Relaxed structures from a DFT study of Ru on C's site in C (Fd-3m)

They can include metastable forms and reference structures, such as a clean host or a free molecule. Learned potentials proposed many of the starting structures, and made any amorphous part.

A periodic cell (C127Ru, charge -3, net moment 1 μB), relaxed in HSE06:
128
Lattice="7.1195 -7.1195 0 7.1195 0 7.1195 0 -7.1195 7.1195" pbc="T T T"
C 4.884 -3.99 1.333
C 3.143 -2.253 1.339
C 6.562 -5.683 1.451
C 1.503 -0.684 1.585
C 4.004 -4.893 2.229
C 2.224 -3.123 2.236
C 7.582 -8.501 2.276
C 5.768 -6.652 2.252
C 6.68 -7.566 3.122
C 4.882 -5.79 3.136
C 8.455 -5.787 3.126
C 3.117 -4.006 3.114
C 6.681 -3.984 3.135
C 4.9 -2.22 3.118
C 3.145 -0.437 3.149
C 1.326 -2.263 3.159
C 7.576 -10.23 4.008
C 9.344 -8.458 4.019
C 5.784 -8.449 4.015
C 4.012 -6.667 4.001
C 7.564 -6.675 4.01
C 2.225 -4.883 3.998
C 5.781 -4.89 4.013
C 4.005 -3.111 4.009
C 6.678 -9.342 4.9
C 4.893 -7.562 4.901
C 8.454 -7.56 4.902
C 3.145 -5.785 4.868
C 6.675 -5.784 4.9
C 10.239 -5.782 4.9
C 1.327 -3.958 4.857
C 4.9 -4.002 4.899
C 8.457 -4.002 4.898
C 3.117 -2.215 4.903
C 6.681 -2.238 4.881
C 4.882 -0.432 4.881
C 7.582 -11.96 5.74
C 2.252 -6.643 5.736
C 5.787 -10.229 5.792
C 9.344 -10.218 5.781
C 3.999 -8.448 5.796
C 7.564 -8.45 5.791
C 11.124 -8.448 5.788
C 5.78 -6.671 5.791
C 9.343 -6.671 5.789
C 4.01 -4.886 5.784
C 7.563 -4.892 5.789
C 5.782 -3.115 5.787
C 1.508 -5.533 6.428
C 6.562 -0.54 6.567
C 6.68 -11.121 6.675
C 4.893 -9.341 6.678
C 8.454 -9.335 6.679
C 3.098 -7.558 6.684
C 6.674 -7.561 6.679
C 10.238 -7.56 6.678
C 4.892 -5.781 6.679
C 8.456 -5.782 6.676
C 12.021 -5.786 6.681
C 3.144 -3.969 6.678
C 6.675 -4.002 6.679
C 10.239 -4.006 6.679
C 4.884 -2.233 6.685
C 8.454 -2.226 6.683
C 9.373 -11.953 7.537
C 12.89 -8.465 7.547
Ru 7.774 -13.786 7.565
C 5.771 -11.996 7.589
C 4.01 -10.241 7.575
C 7.562 -10.229 7.566
C 11.13 -10.22 7.562
C 2.252 -8.507 7.6
C 5.781 -8.45 7.568
C 9.344 -8.448 7.568
C 3.992 -6.671 7.568
C 7.562 -6.67 7.569
C 11.128 -6.671 7.568
C 5.781 -4.891 7.568
C 9.344 -4.893 7.569
C 7.562 -3.112 7.57
C 8.454 -11.115 8.454
C 6.675 -9.339 8.457
C 10.239 -9.336 8.457
C 4.892 -7.56 8.458
C 8.455 -7.56 8.46
C 12.021 -7.556 8.456
C 3.099 -5.783 8.452
C 6.673 -5.78 8.458
C 10.238 -5.782 8.458
C 4.894 -4 8.459
C 8.454 -4.006 8.457
C 6.68 -2.22 8.46
C 11.118 -12.013 9.341
C 5.783 -10.226 9.349
C 9.34 -10.227 9.345
C 12.906 -10.232 9.345
C 7.564 -8.45 9.347
C 11.129 -8.445 9.344
C 5.78 -6.671 9.346
C 9.343 -6.67 9.347
C 7.564 -4.892 9.346
C 9.37 -13.818 9.4
C 7.543 -11.992 9.371
C 4.01 -8.456 9.352
C 10.232 -11.12 10.237
C 8.457 -9.34 10.238
C 12.018 -9.34 10.239
C 6.675 -7.558 10.237
C 10.238 -7.559 10.236
C 4.893 -5.778 10.236
C 8.454 -5.781 10.235
C 6.677 -4 10.236
C 11.132 -13.794 11.134
C 9.338 -12.016 11.13
C 12.903 -12.012 11.121
C 7.564 -10.231 11.128
C 11.123 -10.23 11.128
C 5.781 -8.452 11.123
C 9.338 -8.446 11.125
C 7.564 -6.667 11.126
C 12.017 -11.121 12.017
C 10.232 -9.341 12.019
C 8.456 -7.555 12.011
C 6.68 -5.775 12.015
C 12.888 -13.81 12.885
C 11.129 -12.016 12.912
C 9.34 -10.234 12.911
C 7.543 -8.469 12.884

A periodic cell (C127Ru, charge +1, net moment 1 μB), relaxed in DD-RSH-CAM:
128
Lattice="7.1195 -7.1195 0 7.1195 0 7.1195 0 -7.1195 7.1195" pbc="T T T"
C 4.87 -3.975 1.337
C 3.138 -2.249 1.337
C 6.519 -5.607 1.493
C 1.485 -0.602 1.478
C 3.996 -4.891 2.227
C 2.227 -3.125 2.228
C 7.579 -8.498 2.263
C 5.752 -6.667 2.258
C 6.681 -7.565 3.125
C 4.874 -5.782 3.136
C 8.453 -5.786 3.125
C 3.115 -4.006 3.115
C 6.671 -3.977 3.139
C 1.336 -2.25 3.137
C 4.896 -2.222 3.114
C 3.135 -0.448 3.134
C 7.566 -10.234 4.005
C 5.784 -8.454 4.007
C 9.345 -8.458 4.012
C 4.003 -6.674 4.005
C 7.564 -6.674 4.01
C 2.226 -4.891 3.998
C 5.781 -4.892 4.013
C 4.004 -3.115 4.005
C 6.677 -9.342 4.895
C 4.897 -7.563 4.896
C 8.457 -7.564 4.898
C 3.135 -5.781 4.876
C 6.675 -5.785 4.898
C 10.235 -5.785 4.896
C 1.336 -3.979 4.873
C 4.896 -4.007 4.895
C 8.456 -4.007 4.896
C 6.671 -2.252 4.87
C 3.115 -2.223 4.895
C 4.874 -0.447 4.873
C 7.579 -11.97 5.747
C 5.783 -10.228 5.784
C 9.346 -10.223 5.781
C 4.007 -8.454 5.784
C 7.563 -8.451 5.785
C 11.115 -8.457 5.782
C 2.256 -6.667 5.754
C 5.785 -6.675 5.785
C 9.343 -6.674 5.785
C 4.012 -4.892 5.782
C 7.564 -4.897 5.785
C 5.78 -3.127 5.782
C 1.485 -5.627 6.531
C 6.519 -0.622 6.516
C 6.678 -11.105 6.674
C 4.897 -9.341 6.675
C 8.457 -9.337 6.674
C 3.127 -7.564 6.678
C 6.676 -7.563 6.675
C 10.232 -7.564 6.674
C 4.9 -5.785 6.674
C 8.455 -5.786 6.675
C 12.005 -5.784 6.679
C 3.138 -3.98 6.672
C 6.675 -4.012 6.674
C 10.235 -4.007 6.676
C 4.87 -2.254 6.673
C 8.456 -2.242 6.677
Ru 7.534 -13.794 7.564
C 5.744 -11.966 7.575
C 9.382 -11.973 7.554
C 4.003 -10.232 7.565
C 7.564 -10.222 7.564
C 11.122 -10.236 7.564
C 2.263 -8.495 7.575
C 5.785 -8.451 7.564
C 9.343 -8.451 7.565
C 12.863 -8.502 7.554
C 4.01 -6.674 7.564
C 7.564 -6.674 7.564
C 11.118 -6.674 7.564
C 5.785 -4.898 7.565
C 9.343 -4.897 7.564
C 7.564 -3.126 7.565
C 12.005 -7.564 8.45
C 8.456 -11.107 8.452
C 6.675 -9.337 8.455
C 10.235 -9.342 8.453
C 4.9 -7.564 8.455
C 8.455 -7.563 8.454
C 3.127 -5.785 8.451
C 6.676 -5.786 8.454
C 10.232 -5.784 8.455
C 4.897 -4.008 8.454
C 8.457 -4.011 8.455
C 6.678 -2.243 8.455
C 11.126 -12.014 9.345
C 5.78 -10.221 9.347
C 9.345 -10.228 9.345
C 12.903 -10.24 9.345
C 4.012 -8.456 9.346
C 7.564 -8.451 9.344
C 11.121 -8.455 9.345
C 5.785 -6.674 9.344
C 9.343 -6.675 9.344
C 7.564 -4.897 9.344
C 9.376 -13.801 9.375
C 7.558 -11.97 9.382
C 10.235 -11.124 10.234
C 8.456 -9.342 10.233
C 12.017 -9.344 10.234
C 6.675 -7.564 10.231
C 10.235 -7.563 10.233
C 4.897 -5.785 10.234
C 8.456 -5.784 10.231
C 6.677 -4.007 10.234
C 11.123 -13.794 11.124
C 9.344 -12.014 11.127
C 12.903 -12.014 11.122
C 7.565 -10.234 11.124
C 11.124 -10.234 11.124
C 5.781 -8.457 11.116
C 9.345 -8.455 11.122
C 7.564 -6.674 11.119
C 12.017 -11.124 12.015
C 10.235 -9.344 12.015
C 8.453 -7.563 12.004
C 6.681 -5.784 12.004
C 12.871 -13.801 12.871
C 11.121 -12.013 12.904
C 9.345 -10.24 12.903
C 7.558 -8.498 12.867

A periodic cell (C127Ru), relaxed in DD-RSH-CAM:
128
Lattice="7.1195 -7.1195 0 7.1195 0 7.1195 0 -7.1195 7.1195" pbc="T T T"
C 4.872 -3.98 1.334
C 3.139 -2.247 1.335
C 6.523 -5.631 1.488
C 1.483 -0.592 1.482
C 3.995 -4.892 2.228
C 2.226 -3.123 2.228
C 7.585 -8.494 2.265
C 5.745 -6.658 2.264
C 6.679 -7.563 3.124
C 4.872 -5.786 3.139
C 8.454 -5.788 3.123
C 3.115 -4.005 3.114
C 6.675 -3.981 3.138
C 1.333 -2.248 3.138
C 4.897 -2.223 3.113
C 3.139 -0.444 3.137
C 7.568 -10.234 4.005
C 5.784 -8.454 4.007
C 9.346 -8.458 4.013
C 4.003 -6.671 4.005
C 7.564 -6.674 4.01
C 2.227 -4.891 3.997
C 5.78 -4.892 4.014
C 4.004 -3.115 4.005
C 6.676 -9.343 4.895
C 4.896 -7.564 4.896
C 8.456 -7.565 4.898
C 3.139 -5.785 4.872
C 6.676 -5.784 4.898
C 10.235 -5.785 4.896
C 1.334 -3.981 4.871
C 4.897 -4.006 4.896
C 8.455 -4.005 4.896
C 3.115 -2.224 4.896
C 6.675 -2.248 4.871
C 4.872 -0.443 4.87
C 7.585 -11.974 5.745
C 2.262 -6.656 5.747
C 5.785 -10.232 5.785
C 9.346 -10.226 5.781
C 4.006 -8.454 5.785
C 7.563 -8.453 5.786
C 11.115 -8.457 5.782
C 5.785 -6.675 5.786
C 9.342 -6.674 5.786
C 4.012 -4.892 5.782
C 7.564 -4.896 5.786
C 5.781 -3.123 5.782
C 1.484 -5.637 6.527
C 6.522 -0.598 6.521
C 6.679 -11.116 6.676
C 4.897 -9.343 6.675
C 8.456 -9.341 6.674
C 3.124 -7.562 6.677
C 6.676 -7.564 6.675
C 10.232 -7.564 6.674
C 4.899 -5.784 6.674
C 8.455 -5.785 6.675
C 12.007 -5.787 6.677
C 3.139 -3.982 6.675
C 6.676 -4.008 6.675
C 10.235 -4.005 6.675
C 4.872 -2.249 6.676
C 8.454 -2.232 6.678
C 9.38 -11.977 7.547
C 12.865 -8.493 7.55
Ru 7.551 -13.794 7.564
C 5.746 -11.975 7.579
C 4.003 -10.234 7.567
C 7.564 -10.229 7.564
C 11.123 -10.234 7.562
C 2.261 -8.49 7.582
C 5.785 -8.453 7.564
C 9.343 -8.453 7.565
C 4.008 -6.674 7.565
C 7.564 -6.674 7.564
C 11.119 -6.675 7.565
C 5.785 -4.896 7.565
C 9.342 -4.895 7.564
C 7.564 -3.119 7.565
C 8.454 -11.117 8.451
C 6.676 -9.341 8.454
C 10.235 -9.343 8.454
C 4.899 -7.564 8.455
C 8.455 -7.564 8.454
C 12.008 -7.562 8.452
C 3.124 -5.787 8.452
C 6.676 -5.785 8.454
C 10.232 -5.784 8.455
C 4.896 -4.005 8.454
C 8.456 -4.008 8.455
C 6.679 -2.233 8.453
C 11.125 -12.015 9.344
C 5.78 -10.225 9.347
C 9.343 -10.232 9.344
C 12.904 -10.236 9.344
C 4.012 -8.457 9.347
C 7.564 -8.453 9.343
C 11.121 -8.454 9.344
C 5.785 -6.674 9.343
C 9.343 -6.675 9.343
C 7.564 -4.896 9.343
C 9.381 -13.812 9.381
C 7.551 -11.978 9.381
C 10.234 -11.125 10.233
C 8.455 -9.343 10.233
C 12.016 -9.343 10.234
C 6.676 -7.564 10.231
C 10.235 -7.564 10.234
C 4.896 -5.785 10.233
C 8.456 -5.784 10.231
C 6.676 -4.005 10.234
C 11.123 -13.797 11.124
C 9.343 -12.015 11.126
C 12.904 -12.014 11.122
C 7.562 -10.234 11.124
C 11.123 -10.234 11.124
C 5.78 -8.456 11.115
C 9.343 -8.453 11.122
C 7.564 -6.674 11.119
C 12.016 -11.125 12.015
C 10.235 -9.343 12.015
C 8.454 -7.561 12.007
C 6.679 -5.786 12.006
C 12.865 -13.81 12.865
C 11.122 -12.015 12.905
C 9.343 -10.236 12.905
C 7.551 -8.49 12.868

A periodic cell (C127Ru, charge -1, net moment 1 μB), relaxed in DD-RSH-CAM:
128
Lattice="7.1195 -7.1195 0 7.1195 0 7.1195 0 -7.1195 7.1195" pbc="T T T"
C 4.877 -3.986 1.329
C 3.137 -2.246 1.331
C 6.541 -5.673 1.47
C 1.449 -0.599 1.488
C 3.999 -4.893 2.224
C 2.225 -3.122 2.226
C 7.581 -8.492 2.261
C 5.754 -6.66 2.255
C 6.677 -7.565 3.119
C 4.878 -5.791 3.131
C 8.453 -5.79 3.12
C 3.116 -4.006 3.108
C 6.678 -3.985 3.133
C 1.328 -2.247 3.135
C 4.898 -2.224 3.111
C 3.137 -0.443 3.135
C 7.571 -10.226 3.994
C 5.785 -8.454 4.006
C 9.345 -8.457 4.01
C 4.011 -6.67 3.994
C 7.562 -6.676 4.007
C 2.228 -4.889 3.989
C 5.782 -4.893 4.009
C 4.005 -3.114 4.002
C 6.677 -9.343 4.892
C 4.896 -7.564 4.893
C 8.456 -7.564 4.895
C 3.15 -5.788 4.857
C 6.675 -5.785 4.895
C 10.236 -5.785 4.894
C 1.33 -3.967 4.854
C 4.9 -4.005 4.893
C 8.455 -4.006 4.894
C 3.116 -2.221 4.893
C 6.678 -2.245 4.873
C 4.878 -0.441 4.873
C 7.585 -11.962 5.729
C 2.271 -6.652 5.728
C 5.785 -10.232 5.784
C 9.347 -10.221 5.776
C 4.002 -8.453 5.785
C 7.564 -8.453 5.784
C 11.119 -8.456 5.781
C 5.784 -6.675 5.784
C 9.343 -6.675 5.784
C 4.015 -4.89 5.777
C 7.564 -4.896 5.784
C 5.782 -3.121 5.781
C 1.553 -5.549 6.433
C 6.543 -0.579 6.56
C 6.68 -11.121 6.671
C 4.895 -9.344 6.672
C 8.456 -9.34 6.672
C 3.116 -7.56 6.674
C 6.675 -7.564 6.673
C 10.234 -7.564 6.673
C 4.898 -5.784 6.672
C 8.456 -5.785 6.673
C 12.012 -5.789 6.676
C 3.149 -3.971 6.675
C 6.676 -4.007 6.673
C 10.236 -4.006 6.673
C 4.879 -2.243 6.678
C 8.453 -2.232 6.677
Ru 7.662 -13.722 7.493
C 9.39 -11.962 7.54
C 12.875 -8.485 7.548
C 5.754 -11.989 7.582
C 4.005 -10.235 7.566
C 7.564 -10.232 7.561
C 11.13 -10.226 7.558
C 2.25 -8.491 7.588
C 5.784 -8.454 7.562
C 9.343 -8.453 7.562
C 4.003 -6.674 7.561
C 7.563 -6.675 7.562
C 11.122 -6.676 7.563
C 5.784 -4.896 7.562
C 9.343 -4.896 7.562
C 7.562 -3.118 7.564
C 8.455 -11.12 8.448
C 3.116 -5.787 8.448
C 6.676 -9.343 8.451
C 10.236 -9.343 8.451
C 4.896 -7.564 8.452
C 8.456 -7.564 8.452
C 12.013 -7.563 8.451
C 6.675 -5.785 8.452
C 10.234 -5.785 8.452
C 4.896 -4.005 8.452
C 8.455 -4.008 8.452
C 6.678 -2.23 8.453
C 11.122 -12.017 9.34
C 5.782 -10.228 9.344
C 9.341 -10.233 9.34
C 12.904 -10.237 9.341
C 4.011 -8.457 9.345
C 7.564 -8.454 9.341
C 11.123 -8.453 9.341
C 5.784 -6.674 9.341
C 9.343 -6.675 9.341
C 7.564 -4.896 9.341
C 9.37 -13.821 9.381
C 7.546 -11.988 9.374
C 10.233 -11.126 10.231
C 8.456 -9.344 10.231
C 12.016 -9.344 10.232
C 6.676 -7.564 10.23
C 10.236 -7.564 10.23
C 4.895 -5.784 10.231
C 8.456 -5.784 10.227
C 6.677 -4.004 10.231
C 11.125 -13.798 11.123
C 9.342 -12.016 11.124
C 12.904 -12.016 11.12
C 7.561 -10.234 11.122
C 11.122 -10.235 11.123
C 5.782 -8.456 11.116
C 9.341 -8.453 11.12
C 7.564 -6.673 11.119
C 12.016 -11.125 12.013
C 10.233 -9.344 12.013
C 8.456 -7.56 12.006
C 6.68 -5.783 12.007
C 12.873 -13.815 12.875
C 11.124 -12.016 12.904
C 9.342 -10.236 12.904
C 7.546 -8.485 12.876

A periodic cell (C127Ru, charge -2), relaxed in DD-RSH-CAM:
128
Lattice="7.1195 -7.1195 0 7.1195 0 7.1195 0 -7.1195 7.1195" pbc="T T T"
C 4.877 -3.994 1.331
C 3.128 -2.246 1.332
C 6.563 -5.716 1.447
C 1.407 -0.567 1.456
C 5.758 -6.665 2.248
C 3.997 -4.898 2.226
C 2.221 -3.122 2.226
C 7.575 -8.484 2.252
C 6.673 -7.569 3.118
C 4.883 -5.798 3.126
C 8.448 -5.794 3.122
C 3.11 -4.011 3.111
C 6.677 -3.993 3.133
C 1.321 -2.239 3.126
C 4.893 -2.228 3.115
C 3.128 -0.444 3.134
C 7.568 -10.217 3.985
C 5.783 -8.456 4.008
C 9.341 -8.458 4.01
C 4.017 -6.677 3.985
C 7.559 -6.679 4.008
C 2.222 -4.896 3.992
C 5.779 -4.898 4.01
C 3.999 -3.119 4.006
C 6.674 -9.346 4.892
C 4.894 -7.568 4.893
C 8.451 -7.568 4.898
C 3.148 -5.801 4.858
C 6.672 -5.79 4.897
C 10.232 -5.788 4.897
C 1.321 -3.968 4.855
C 4.895 -4.011 4.898
C 8.452 -4.009 4.897
C 3.11 -2.224 4.898
C 6.677 -2.245 4.881
C 4.877 -0.443 4.881
C 7.561 -11.957 5.725
C 2.279 -6.683 5.721
C 5.781 -10.235 5.788
C 9.341 -10.224 5.782
C 4.002 -8.458 5.79
C 7.56 -8.457 5.787
C 11.117 -8.458 5.785
C 5.779 -6.678 5.787
C 9.34 -6.679 5.787
C 4.009 -4.896 5.783
C 7.559 -4.899 5.787
C 5.779 -3.122 5.785
C 1.655 -5.453 6.336
C 6.565 -0.556 6.602
C 6.671 -11.128 6.671
C 4.893 -9.348 6.673
C 8.451 -9.342 6.677
C 3.112 -7.571 6.673
C 6.671 -7.568 6.675
C 10.231 -7.568 6.677
C 4.894 -5.788 6.676
C 8.452 -5.788 6.676
C 12.009 -5.793 6.681
C 3.146 -3.972 6.687
C 6.672 -4.01 6.677
C 10.232 -4.009 6.676
C 4.883 -2.238 6.684
C 8.448 -2.234 6.681
Ru 7.755 -13.619 7.392
C 5.755 -12.003 7.588
C 9.398 -11.954 7.571
C 4.002 -10.239 7.57
C 7.56 -10.24 7.565
C 11.136 -10.218 7.564
C 2.236 -8.488 7.592
C 5.78 -8.458 7.565
C 9.338 -8.457 7.566
C 12.879 -8.479 7.552
C 3.997 -6.677 7.564
C 7.559 -6.678 7.566
C 11.119 -6.679 7.567
C 5.779 -4.899 7.566
C 9.34 -4.899 7.566
C 7.559 -3.121 7.566
C 8.456 -11.126 8.46
C 6.673 -9.349 8.455
C 10.235 -9.345 8.456
C 4.891 -7.567 8.454
C 8.453 -7.569 8.456
C 12.012 -7.567 8.455
C 3.112 -5.786 8.458
C 6.671 -5.788 8.456
C 10.231 -5.79 8.455
C 4.894 -4.006 8.456
C 8.451 -4.01 8.455
C 6.673 -2.23 8.456
C 11.122 -12.022 9.346
C 5.778 -10.234 9.347
C 9.336 -10.234 9.347
C 12.902 -10.24 9.343
C 4.005 -8.461 9.348
C 7.561 -8.458 9.346
C 11.118 -8.456 9.343
C 5.78 -6.678 9.345
C 9.339 -6.679 9.345
C 7.56 -4.899 9.344
C 9.356 -13.825 9.377
C 7.54 -12.003 9.372
C 10.231 -11.129 10.236
C 8.455 -9.347 10.235
C 12.012 -9.348 10.236
C 6.673 -7.567 10.236
C 10.236 -7.568 10.232
C 4.893 -5.786 10.235
C 8.451 -5.789 10.229
C 6.674 -4.005 10.233
C 11.121 -13.802 11.126
C 9.337 -12.021 11.127
C 12.901 -12.02 11.123
C 7.557 -10.238 11.126
C 11.118 -10.239 11.127
C 5.779 -8.46 11.121
C 9.337 -8.459 11.122
C 7.561 -6.678 11.127
C 12.013 -11.129 12.016
C 10.231 -9.348 12.016
C 8.457 -7.572 12.013
C 6.671 -5.784 12.014
C 12.874 -13.821 12.889
C 11.121 -12.021 12.909
C 9.337 -10.239 12.908
C 7.54 -8.483 12.89

A periodic cell (C127Ru, charge -4), relaxed in DD-RSH-CAM:
128
Lattice="7.1195 -7.1195 0 7.1195 0 7.1195 0 -7.1195 7.1195" pbc="T T T"
C 4.884 -3.99 1.335
C 3.144 -2.252 1.339
C 6.564 -5.679 1.457
C 1.495 -0.683 1.585
C 4.004 -4.894 2.228
C 2.223 -3.124 2.236
C 7.583 -8.502 2.278
C 5.77 -6.648 2.252
C 6.68 -7.564 3.123
C 4.881 -5.789 3.137
C 8.455 -5.786 3.13
C 3.117 -4.006 3.115
C 6.682 -3.982 3.137
C 4.9 -2.22 3.118
C 3.146 -0.437 3.148
C 1.327 -2.264 3.161
C 7.581 -10.23 4.008
C 9.343 -8.459 4.02
C 5.782 -8.448 4.016
C 4.013 -6.665 4.003
C 7.565 -6.675 4.013
C 2.223 -4.882 3.997
C 5.779 -4.889 4.014
C 4.009 -3.111 4.008
C 6.68 -9.341 4.9
C 4.894 -7.563 4.9
C 8.456 -7.561 4.901
C 3.146 -5.785 4.869
C 6.676 -5.784 4.9
C 10.241 -5.784 4.899
C 1.328 -3.957 4.855
C 4.901 -4.002 4.898
C 8.457 -4.002 4.897
C 3.118 -2.216 4.901
C 6.682 -2.24 4.88
C 4.881 -0.433 4.88
C 7.583 -11.958 5.739
C 2.246 -6.639 5.735
C 5.787 -10.23 5.792
C 9.343 -10.217 5.78
C 3.998 -8.449 5.796
C 7.566 -8.449 5.793
C 11.123 -8.448 5.789
C 5.779 -6.67 5.792
C 9.343 -6.672 5.79
C 4.011 -4.886 5.785
C 7.564 -4.893 5.79
C 5.781 -3.115 5.786
C 1.497 -5.537 6.43
C 6.564 -0.544 6.56
C 6.682 -11.122 6.677
C 4.894 -9.341 6.677
C 8.455 -9.335 6.678
C 3.096 -7.557 6.685
C 6.675 -7.562 6.678
C 10.24 -7.561 6.678
C 4.89 -5.78 6.677
C 8.454 -5.781 6.675
C 12.022 -5.787 6.68
C 3.144 -3.97 6.678
C 6.676 -4.003 6.679
C 10.242 -4.008 6.679
C 4.884 -2.232 6.682
C 8.454 -2.228 6.68
C 9.368 -11.954 7.535
C 12.892 -8.464 7.544
Ru 7.766 -13.789 7.567
C 5.773 -11.997 7.592
C 4.01 -10.242 7.574
C 7.563 -10.229 7.567
C 11.129 -10.219 7.561
C 2.248 -8.506 7.602
C 5.781 -8.45 7.569
C 9.345 -8.447 7.568
C 3.989 -6.67 7.569
C 7.561 -6.671 7.568
C 11.128 -6.67 7.568
C 5.781 -4.891 7.568
C 9.345 -4.894 7.568
C 7.563 -3.113 7.569
C 8.454 -11.114 8.456
C 6.676 -9.338 8.457
C 10.242 -9.333 8.457
C 4.89 -7.561 8.459
C 8.454 -7.56 8.462
C 12.022 -7.554 8.456
C 3.096 -5.784 8.452
C 6.675 -5.78 8.458
C 10.239 -5.78 8.459
C 4.894 -4 8.46
C 8.454 -4.007 8.459
C 6.682 -2.219 8.46
C 11.118 -12.012 9.34
C 9.338 -10.226 9.345
C 12.907 -10.23 9.344
C 7.565 -8.449 9.346
C 11.132 -8.443 9.342
C 5.779 -6.671 9.345
C 9.344 -6.67 9.347
C 7.565 -4.892 9.344
C 9.365 -13.822 9.401
C 7.543 -11.992 9.374
C 5.781 -10.227 9.35
C 4.011 -8.455 9.351
C 10.232 -11.121 10.237
C 8.457 -9.339 10.24
C 12.019 -9.339 10.241
C 6.676 -7.558 10.236
C 10.241 -7.558 10.237
C 4.894 -5.778 10.237
C 8.456 -5.78 10.235
C 6.679 -4 10.237
C 11.132 -13.796 11.134
C 9.335 -12.017 11.132
C 12.902 -12.012 11.12
C 7.57 -10.231 11.128
C 11.126 -10.231 11.128
C 5.778 -8.453 11.123
C 9.335 -8.444 11.124
C 7.565 -6.666 11.123
C 12.019 -11.122 12.015
C 10.232 -9.341 12.018
C 8.455 -7.555 12.006
C 6.681 -5.777 12.014
C 12.889 -13.813 12.884
C 11.132 -12.019 12.913
C 9.338 -10.235 12.911
C 7.543 -8.469 12.882

A periodic cell (C127Ru, charge -3, net moment 1 μB), relaxed in DD-RSH-CAM:
128
Lattice="7.1195 -7.1195 0 7.1195 0 7.1195 0 -7.1195 7.1195" pbc="T T T"
C 4.885 -3.99 1.333
C 3.143 -2.252 1.338
C 6.567 -5.682 1.45
C 1.494 -0.681 1.584
C 4.004 -4.893 2.228
C 2.224 -3.124 2.236
C 7.583 -8.502 2.279
C 5.77 -6.651 2.251
C 6.68 -7.565 3.123
C 4.883 -5.789 3.135
C 8.454 -5.787 3.128
C 3.118 -4.006 3.114
C 6.681 -3.983 3.136
C 4.9 -2.22 3.118
C 3.145 -0.438 3.149
C 1.326 -2.263 3.16
C 7.578 -10.23 4.008
C 9.344 -8.458 4.02
C 5.784 -8.449 4.016
C 4.012 -6.665 4.001
C 7.564 -6.675 4.012
C 2.224 -4.883 3.996
C 5.781 -4.89 4.013
C 4.006 -3.111 4.009
C 6.679 -9.341 4.9
C 4.893 -7.562 4.901
C 8.455 -7.561 4.902
C 3.146 -5.784 4.867
C 6.675 -5.784 4.9
C 10.24 -5.782 4.901
C 1.326 -3.958 4.856
C 4.9 -4.002 4.899
C 8.457 -4.002 4.898
C 3.118 -2.216 4.903
C 6.682 -2.239 4.881
C 4.883 -0.433 4.882
C 7.583 -11.958 5.737
C 2.25 -6.639 5.733
C 5.786 -10.229 5.792
C 9.343 -10.217 5.78
C 3.997 -8.448 5.795
C 7.564 -8.449 5.792
C 11.124 -8.448 5.789
C 5.78 -6.67 5.791
C 9.343 -6.671 5.79
C 4.011 -4.886 5.784
C 7.564 -4.892 5.79
C 5.782 -3.115 5.787
C 1.5 -5.536 6.429
C 6.567 -0.541 6.567
C 6.681 -11.121 6.675
C 4.893 -9.34 6.678
C 8.454 -9.335 6.679
C 3.098 -7.556 6.685
C 6.674 -7.561 6.679
C 10.238 -7.56 6.679
C 4.891 -5.781 6.678
C 8.455 -5.782 6.676
C 12.023 -5.787 6.681
C 3.144 -3.969 6.679
C 6.676 -4.003 6.68
C 10.24 -4.007 6.679
C 4.885 -2.232 6.684
C 8.454 -2.227 6.682
C 9.37 -11.954 7.535
C 12.891 -8.466 7.547
Ru 7.771 -13.786 7.565
C 5.772 -11.996 7.59
C 4.01 -10.241 7.575
C 7.562 -10.229 7.566
C 11.13 -10.22 7.562
C 2.25 -8.506 7.602
C 5.781 -8.45 7.568
C 9.344 -8.448 7.568
C 3.991 -6.671 7.568
C 7.562 -6.67 7.569
C 11.128 -6.671 7.568
C 5.781 -4.892 7.568
C 9.344 -4.894 7.569
C 7.562 -3.112 7.57
C 8.454 -11.114 8.454
C 6.676 -9.339 8.457
C 10.24 -9.335 8.457
C 4.891 -7.56 8.458
C 8.455 -7.56 8.46
C 12.023 -7.555 8.456
C 3.098 -5.785 8.451
C 6.673 -5.78 8.458
C 10.239 -5.782 8.457
C 4.893 -4.001 8.459
C 8.454 -4.006 8.458
C 6.681 -2.221 8.461
C 11.116 -12.013 9.341
C 5.782 -10.226 9.349
C 9.34 -10.227 9.344
C 12.906 -10.232 9.345
C 7.564 -8.449 9.347
C 11.13 -8.444 9.343
C 5.78 -6.671 9.346
C 9.343 -6.67 9.347
C 7.564 -4.892 9.345
C 9.368 -13.822 9.402
C 7.544 -11.991 9.373
C 4.011 -8.455 9.352
C 10.232 -11.121 10.238
C 8.457 -9.339 10.238
C 12.018 -9.34 10.239
C 6.676 -7.558 10.236
C 10.239 -7.559 10.236
C 4.893 -5.779 10.236
C 8.455 -5.781 10.234
C 6.678 -4.001 10.237
C 11.131 -13.795 11.135
C 9.338 -12.016 11.131
C 12.903 -12.012 11.121
C 7.565 -10.231 11.128
C 11.124 -10.23 11.128
C 5.781 -8.452 11.123
C 9.338 -8.445 11.124
C 7.564 -6.667 11.125
C 12.018 -11.121 12.017
C 10.231 -9.34 12.019
C 8.455 -7.555 12.008
C 6.68 -5.776 12.014
C 12.889 -13.811 12.885
C 11.131 -12.017 12.913
C 9.339 -10.234 12.912
C 7.544 -8.47 12.883
